Relaxed structures: Ti4Ru5Al

The amount of Hf in Ti4Ru5Al was varied, by putting it in place of one Ti atom (14-fold site) in cells of 50, 20 and 10 atoms. In each cell the atoms and the lattice relaxed.

Ti4Ru5Al (P4/mmm), relaxed in LDA (GPAW):
{"group": "P4/mmm", "cell": {"a": 3.014, "c": 14.992}, "sites": [["Al", "1b", 0, 0, 0.5], ["Ru", "1c", 0.5, 0.5, 0], ["Ru", "2h", 0.5, 0.5, 0.2005], ["Ru", "2h", 0.5, 0.5, 0.4004], ["Ti", "2g", 0, 0, 0.1019], ["Ti", "2g", 0, 0, 0.3057]]}

Ti4Ru5Al (P4/mmm), relaxed in r2SCAN+SOC (our DFT code):
{"group": "P4/mmm", "cell": {"a": 3.057, "c": 15.205}, "sites": [["Al", "1b", 0, 0, 0.5], ["Ru", "1c", 0.5, 0.5, 0], ["Ru", "2h", 0.5, 0.5, 0.2006], ["Ru", "2h", 0.5, 0.5, 0.401], ["Ti", "2g", 0, 0, 0.102], ["Ti", "2g", 0, 0, 0.3061]]}

Ti4Ru5Al (P4/mmm), relaxed in HSE06 (our DFT code):
{"group": "P4/mmm", "cell": {"a": 3.044, "c": 15.15}, "sites": [["Al", "1b", 0, 0, 0.5], ["Ru", "1c", 0.5, 0.5, 0], ["Ru", "2h", 0.5, 0.5, 0.2004], ["Ru", "2h", 0.5, 0.5, 0.4009], ["Ti", "2g", 0, 0, 0.102], ["Ti", "2g", 0, 0, 0.306]]}

Ti4Ru5Al (P4/mmm), relaxed in HSE12s (our DFT code):
{"group": "P4/mmm", "cell": {"a": 3.037, "c": 15.116}, "sites": [["Al", "1b", 0, 0, 0.5], ["Ru", "1c", 0.5, 0.5, 0], ["Ru", "2h", 0.5, 0.5, 0.2005], ["Ru", "2h", 0.5, 0.5, 0.4009], ["Ti", "2g", 0, 0, 0.102], ["Ti", "2g", 0, 0, 0.306]]}

Hf substituting for Ti (14-fold site) in Ti4Ru5Al (P4/mmm), 5% Hf, relaxed in r2SCAN (our DFT code):
{"group": "P4", "cell": {"a": 6.851, "c": 15.239}, "sites": [["Al", "1a", 0, 0, 0.4986], ["Al", "4d", 0.2006, 0.3994, 0.499], ["Hf", "1a", 0, 0, 0.6955], ["Ru", "1b", 0.5, 0.5, 0.0004], ["Ru", "1b", 0.5, 0.5, 0.2006], ["Ru", "1b", 0.5, 0.5, 0.4005], ["Ru", "1b", 0.5, 0.5, 0.5987], ["Ru", "1b", 0.5, 0.5, 0.7996], ["Ru", "4d", 0.0999, 0.7, 0.0008], ["Ru", "4d", 0.1, 0.7, 0.2006], ["Ru", "4d", 0.1, 0.6997, 0.4002], ["Ru", "4d", 0.1015, 0.6965, 0.8012], ["Ru", "4d", 0.1018, 0.6956, 0.5969], ["Ti", "1a", 0, 0, 0.1029], ["Ti", "1a", 0, 0, 0.3059], ["Ti", "1a", 0, 0, 0.9007], ["Ti", "4d", 0.2, 0.3999, 0.3058], ["Ti", "4d", 0.2, 0.3999, 0.1024], ["Ti", "4d", 0.2003, 0.4003, 0.8988], ["Ti", "4d", 0.2013, 0.4028, 0.6936]]}

Hf substituting for Ti (14-fold site) in Ti4Ru5Al (P4/mmm), 5% Hf, relaxed in PBEsol (our DFT code):
{"group": "P4", "cell": {"a": 6.813, "c": 15.149}, "sites": [["Al", "1a", 0, 0, 0.4986], ["Al", "4d", 0.2006, 0.3993, 0.499], ["Hf", "1a", 0, 0, 0.6958], ["Ru", "1b", 0.5, 0.5, 0.0005], ["Ru", "1b", 0.5, 0.5, 0.2005], ["Ru", "1b", 0.5, 0.5, 0.4], ["Ru", "1b", 0.5, 0.5, 0.599], ["Ru", "1b", 0.5, 0.5, 0.7997], ["Ru", "4d", 0.0999, 0.6999, 0.0008], ["Ru", "4d", 0.1, 0.7, 0.2005], ["Ru", "4d", 0.1, 0.6997, 0.3998], ["Ru", "4d", 0.1015, 0.6963, 0.8013], ["Ru", "4d", 0.1018, 0.6955, 0.5973], ["Ti", "1a", 0, 0, 0.1028], ["Ti", "1a", 0, 0, 0.3056], ["Ti", "1a", 0, 0, 0.9008], ["Ti", "4d", 0.2, 0.3999, 0.3054], ["Ti", "4d", 0.2, 0.3999, 0.1023], ["Ti", "4d", 0.2003, 0.4003, 0.8989], ["Ti", "4d", 0.2013, 0.4028, 0.6939]]}

Hf substituting for Ti (14-fold site) in Ti4Ru5Al (P4/mmm), 5% Hf, relaxed in r2SCAN+SOC (our DFT code):
{"group": "P4", "cell": {"a": 6.851, "c": 15.238}, "sites": [["Al", "1a", 0, 0, 0.4986], ["Al", "4d", 0.2005, 0.3994, 0.499], ["Hf", "1a", 0, 0, 0.6955], ["Ru", "1b", 0.5, 0.5, 0.0004], ["Ru", "1b", 0.5, 0.5, 0.2006], ["Ru", "1b", 0.5, 0.5, 0.4005], ["Ru", "1b", 0.5, 0.5, 0.5986], ["Ru", "1b", 0.5, 0.5, 0.7996], ["Ru", "4d", 0.0999, 0.6999, 0.0007], ["Ru", "4d", 0.1, 0.7, 0.2006], ["Ru", "4d", 0.1, 0.6997, 0.4003], ["Ru", "4d", 0.1014, 0.6965, 0.8011], ["Ru", "4d", 0.1018, 0.6957, 0.5969], ["Ti", "1a", 0, 0, 0.1028], ["Ti", "1a", 0, 0, 0.3059], ["Ti", "1a", 0, 0, 0.9006], ["Ti", "4d", 0.2, 0.3999, 0.3058], ["Ti", "4d", 0.2, 0.3999, 0.1024], ["Ti", "4d", 0.2003, 0.4002, 0.8988], ["Ti", "4d", 0.2012, 0.4027, 0.6936]]}

Hf substituting for Ti (14-fold site) in Ti4Ru5Al (P4/mmm), 5% Hf, relaxed in HSE06 (our DFT code):
{"group": "P4", "cell": {"a": 6.826, "c": 15.178}, "sites": [["Al", "1a", 0, 0, 0.4984], ["Al", "4d", 0.2005, 0.3993, 0.499], ["Hf", "1a", 0, 0, 0.6954], ["Ru", "1b", 0.5, 0.5, 0.0005], ["Ru", "1b", 0.5, 0.5, 0.2004], ["Ru", "1b", 0.5, 0.5, 0.4003], ["Ru", "1b", 0.5, 0.5, 0.5989], ["Ru", "1b", 0.5, 0.5, 0.7998], ["Ru", "4d", 0.0999, 0.7, 0.0008], ["Ru", "4d", 0.1, 0.7, 0.2004], ["Ru", "4d", 0.1001, 0.6997, 0.4], ["Ru", "4d", 0.1015, 0.6963, 0.8014], ["Ru", "4d", 0.1019, 0.6954, 0.5971], ["Ti", "1a", 0, 0, 0.1029], ["Ti", "1a", 0, 0, 0.3059], ["Ti", "1a", 0, 0, 0.9008], ["Ti", "4d", 0.2, 0.3999, 0.3058], ["Ti", "4d", 0.2, 0.3999, 0.1024], ["Ti", "4d", 0.2003, 0.4003, 0.8988], ["Ti", "4d", 0.2013, 0.403, 0.6935]]}

Hf substituting for Ti (14-fold site) in Ti4Ru5Al (P4/mmm), 5% Hf, relaxed in HSE12s (our DFT code):
{"group": "P4", "cell": {"a": 6.811, "c": 15.146}, "sites": [["Al", "1a", 0, 0, 0.4983], ["Al", "4d", 0.2005, 0.3993, 0.499], ["Hf", "1a", 0, 0, 0.6953], ["Ru", "1b", 0.5, 0.5, 0.0005], ["Ru", "1b", 0.5, 0.5, 0.2004], ["Ru", "1b", 0.5, 0.5, 0.4003], ["Ru", "1b", 0.5, 0.5, 0.599], ["Ru", "1b", 0.5, 0.5, 0.7998], ["Ru", "4d", 0.0999, 0.7, 0.0008], ["Ru", "4d", 0.1, 0.7, 0.2004], ["Ru", "4d", 0.1001, 0.6997, 0.4], ["Ru", "4d", 0.1015, 0.6963, 0.8014], ["Ru", "4d", 0.1019, 0.6954, 0.5971], ["Ti", "1a", 0, 0, 0.1029], ["Ti", "1a", 0, 0, 0.3059], ["Ti", "1a", 0, 0, 0.9008], ["Ti", "4d", 0.2, 0.3999, 0.3058], ["Ti", "4d", 0.2, 0.3999, 0.1024], ["Ti", "4d", 0.2003, 0.4003, 0.8988], ["Ti", "4d", 0.2013, 0.403, 0.6935]]}

Hf substituting for Ti (14-fold site) in Ti4Ru5Al (P4/mmm), 12.5% Hf, relaxed in r2SCAN (our DFT code):
20
Lattice="-3.0743 3.0743 0 -3.0743 -3.0743 0 3.0743 0 15.2987" pbc="T T T"
Ti -3.074 0 1.524
Ti 0 0 1.506
Ru -1.537 -1.537 3.012
Ru -1.537 1.537 3.012
Ti -3.074 0 4.702
Hf 0 0 4.658
Ru -1.537 -1.537 6.205
Ru -1.537 1.537 6.205
Al -3.074 0 7.685
Al 0 0 7.694
Ru -1.537 -1.537 9.189
Ru -1.537 1.537 9.189
Ti -3.074 0 10.629
Ti 0 0 10.633
Ru -1.537 -1.537 12.228
Ru -1.537 1.537 12.228
Ti -3.074 0 13.719
Ti 0 0 13.724
Ru -1.537 -1.537 15.271
Ru -1.537 1.537 15.271

Hf substituting for Ti (14-fold site) in Ti4Ru5Al (P4/mmm), 12.5% Hf, relaxed in PBEsol (our DFT code):
20
Lattice="-3.0561 3.0561 0 -3.0561 -3.0561 0 3.0561 0 15.2086" pbc="T T T"
Ti -3.056 0 1.51
Ti 0 0 1.493
Ru -1.528 -1.528 2.994
Ru -1.528 1.528 2.994
Hf 0 0 4.624
Ti -3.056 0 4.662
Ru -1.528 -1.528 6.167
Ru -1.528 1.528 6.167
Al -3.056 0 7.641
Al 0 0 7.65
Ru -1.528 -1.528 9.139
Ru -1.528 1.528 9.139
Ti -3.056 0 10.576
Ti 0 0 10.579
Ru -1.528 -1.528 12.155
Ru -1.528 1.528 12.155
Ti -3.056 0 13.642
Ti 0 0 13.646
Ru -1.528 -1.528 15.18
Ru -1.528 1.528 15.18

Hf substituting for Ti (14-fold site) in Ti4Ru5Al (P4/mmm), 12.5% Hf, relaxed in r2SCAN+SOC (our DFT code):
20
Lattice="-3.0743 3.0743 0 -3.0743 -3.0743 0 3.0743 0 15.2972" pbc="T T T"
Ti -3.074 0 1.525
Ti 0 0 1.506
Ru -1.537 -1.537 3.013
Ru -1.537 1.537 3.013
Ti -3.074 0 4.701
Hf 0 0 4.658
Ru -1.537 -1.537 6.204
Ru -1.537 1.537 6.204
Al -3.074 0 7.684
Al 0 0 7.692
Ru -1.537 -1.537 9.187
Ru -1.537 1.537 9.187
Ti -3.074 0 10.628
Ti 0 0 10.631
Ru -1.537 -1.537 12.227
Ru -1.537 1.537 12.227
Ti -3.074 0 13.718
Ti 0 0 13.723
Ru -1.537 -1.537 15.27
Ru -1.537 1.537 15.27

Hf substituting for Ti (14-fold site) in Ti4Ru5Al (P4/mmm), 12.5% Hf, relaxed in HSE06 (our DFT code):
20
Lattice="-3.0633 3.0633 0 -3.0633 -3.0633 0 3.0633 0 15.2482" pbc="T T T"
Ti -3.063 0 1.518
Ti 0 0 1.5
Ru -1.532 -1.532 2.997
Ru -1.532 1.532 2.997
Hf 0 0 4.642
Ti -3.063 0 4.688
Ru -1.532 -1.532 6.183
Ru -1.532 1.532 6.183
Al -3.063 0 7.663
Al 0 0 7.671
Ru -1.532 -1.532 9.161
Ru -1.532 1.532 9.161
Ti -3.063 0 10.594
Ti 0 0 10.598
Ru -1.532 -1.532 12.191
Ru -1.532 1.532 12.191
Ti -3.063 0 13.673
Ti 0 0 13.678
Ru -1.532 -1.532 15.22
Ru -1.532 1.532 15.22

Hf substituting for Ti (14-fold site) in Ti4Ru5Al (P4/mmm), 12.5% Hf, relaxed in HSE12s (our DFT code):
20
Lattice="-3.0567 3.0567 0 -3.0567 -3.0567 0 3.0567 0 15.2164" pbc="T T T"
Ti -3.057 0 1.515
Ti 0 0 1.496
Ru -1.528 -1.528 2.991
Ru -1.528 1.528 2.991
Hf 0 0 4.634
Ti -3.057 0 4.679
Ru -1.528 -1.528 6.169
Ru -1.528 1.528 6.169
Al -3.057 0 7.647
Al 0 0 7.656
Ru -1.528 -1.528 9.142
Ru -1.528 1.528 9.142
Ti -3.057 0 10.572
Ti 0 0 10.576
Ru -1.528 -1.528 12.165
Ru -1.528 1.528 12.165
Ti -3.057 0 13.645
Ti 0 0 13.649
Ru -1.528 -1.528 15.188
Ru -1.528 1.528 15.188

Hf substituting for Ti (14-fold site) in Ti4Ru5Al (P4/mmm), 25% Hf, relaxed in r2SCAN (our DFT code):
10
Lattice="3.0929 0 0 0 3.0929 0 0 0 15.3721" pbc="T T T"
Ti 0 0 1.482
Ru 1.546 1.546 2.978
Hf 0 0 4.698
Ru 1.546 1.546 6.294
Al 0 0 7.76
Ru 1.546 1.546 9.262
Ti 0 0 10.689
Ru 1.546 1.546 12.29
Ti 0 0 13.771
Ru 1.546 1.546 15.323

Hf substituting for Ti (14-fold site) in Ti4Ru5Al (P4/mmm), 25% Hf, relaxed in PBEsol (our DFT code):
10
Lattice="3.0753 0 0 0 3.0753 0 0 0 15.2811" pbc="T T T"
Ti 0 0 1.469
Ru 1.538 1.538 2.955
Hf 0 0 4.665
Ru 1.538 1.538 6.255
Al 0 0 7.716
Ru 1.538 1.538 9.216
Ti 0 0 10.631
Ru 1.538 1.538 12.218
Ti 0 0 13.691
Ru 1.538 1.538 15.23

Hf substituting for Ti (14-fold site) in Ti4Ru5Al (P4/mmm), 25% Hf, relaxed in LDA (GPAW):
10
Lattice="3.0505 0 0 0 3.0505 0 0 0 15.1524" pbc="T T T"
Ti 0 0 1.457
Ru 1.525 1.525 2.933
Hf 0 0 4.624
Ru 1.525 1.525 6.198
Al 0 0 7.65
Ru 1.525 1.525 9.14
Ti 0 0 10.543
Ru 1.525 1.525 12.115
Ti 0 0 13.576
Ru 1.525 1.525 15.102

Hf substituting for Ti (14-fold site) in Ti4Ru5Al (P4/mmm), 25% Hf, relaxed in r2SCAN+SOC (our DFT code):
10
Lattice="3.0929 0 0 0 3.0929 0 0 0 15.3697" pbc="T T T"
Ti 0 0 1.483
Ru 1.546 1.546 2.979
Hf 0 0 4.697
Ru 1.546 1.546 6.292
Al 0 0 7.758
Ru 1.546 1.546 9.26
Ti 0 0 10.687
Ru 1.546 1.546 12.288
Ti 0 0 13.769
Ru 1.546 1.546 15.321

Hf substituting for Ti (14-fold site) in Ti4Ru5Al (P4/mmm), 25% Hf, relaxed in HSE06 (our DFT code):
10
Lattice="3.083 0 0 0 3.083 0 0 0 15.3264" pbc="T T T"
Ti 0 0 1.475
Ru 1.542 1.542 2.963
Hf 0 0 4.683
Ru 1.542 1.542 6.275
Al 0 0 7.742
Ru 1.542 1.542 9.237
Ti 0 0 10.659
Ru 1.542 1.542 12.256
Ti 0 0 13.729
Ru 1.542 1.542 15.276

Hf substituting for Ti (14-fold site) in Ti4Ru5Al (P4/mmm), 25% Hf, relaxed in HSE12s (our DFT code):
10
Lattice="3.0767 0 0 0 3.0767 0 0 0 15.2973" pbc="T T T"
Ti 0 0 1.471
Ru 1.538 1.538 2.956
Hf 0 0 4.676
Ru 1.538 1.538 6.263
Al 0 0 7.73
Ru 1.538 1.538 9.22
Ti 0 0 10.639
Ru 1.538 1.538 12.232
Ti 0 0 13.702
Ru 1.538 1.538 15.246
